Relaxed structures: PtMn

In PtMn, every Pt atom was replaced by Ni, Pd or Hg. Each began in the structure of PtMn, and the atoms and the lattice relaxed within its symmetry.

HgMn (Pm-3m), spin-polarized, relaxed in PBEsol (VASP):
{"group": "Pm-3m", "cell": {"a": 3.236}, "sites": [["Hg", "1b", 0.5, 0.5, 0.5], ["Mn", "1a", 0, 0, 0]]}

HgMn (P4/mmm), held on the lattice of PtMn, spin-polarized, relaxed in PBEsol (VASP):
{"group": "P4/mmm", "cell": {"a": 2.742, "c": 3.696}, "sites": [["Hg", "1d", 0.5, 0.5, 0.5], ["Mn", "1a", 0, 0, 0]]}
